Relaxed structures: Ga4TeSe2S

In Ga4TeSe2S, every Ga atom was replaced by Al or In. Each began in the structure of Ga4TeSe2S, and the atoms and the lattice relaxed within its symmetry.

Ga4TeSe2S (P3m1), relaxed in PBE+D3(BJ) (ABINIT):
{"group": "P3m1", "cell": {"a": 3.815, "c": 15.912}, "sites": [["Ga", "1b", "1/3", "2/3", 0.4232], ["Ga", "1b", "1/3", "2/3", 0.5772], ["Ga", "1c", "2/3", "1/3", 0.0826], ["Ga", "1c", "2/3", "1/3", 0.9296], ["S", "1a", 0, 0, 0.6391], ["Se", "1a", 0, 0, 0.3508], ["Se", "1b", "1/3", "2/3", 0.1556], ["Te", "1b", "1/3", "2/3", 0.8419]]}

In4TeSe2S (P3m1), relaxed in PBE+D3(BJ) (ABINIT):
{"group": "P3m1", "cell": {"a": 4.075, "c": 16.67}, "sites": [["In", "1b", "1/3", "2/3", 0.4165], ["In", "1b", "1/3", "2/3", 0.5845], ["In", "1c", "2/3", "1/3", 0.0895], ["In", "1c", "2/3", "1/3", 0.9226], ["S", "1a", 0, 0, 0.6491], ["Se", "1a", 0, 0, 0.341], ["Se", "1b", "1/3", "2/3", 0.1655], ["Te", "1b", "1/3", "2/3", 0.8313]]}

Al4TeSe2S (P3m1), held on the lattice of Ga4TeSe2S, relaxed in PBE+D3(BJ) (ABINIT):
{"group": "P3m1", "cell": {"a": 3.816, "c": 15.919}, "sites": [["Al", "1b", "1/3", "2/3", 0.4211], ["Al", "1b", "1/3", "2/3", 0.5815], ["Al", "1c", "2/3", "1/3", 0.0861], ["Al", "1c", "2/3", "1/3", 0.9261], ["S", "1a", 0, 0, 0.6396], ["Se", "1a", 0, 0, 0.3505], ["Se", "1b", "1/3", "2/3", 0.1568], ["Te", "1b", "1/3", "2/3", 0.8382]]}
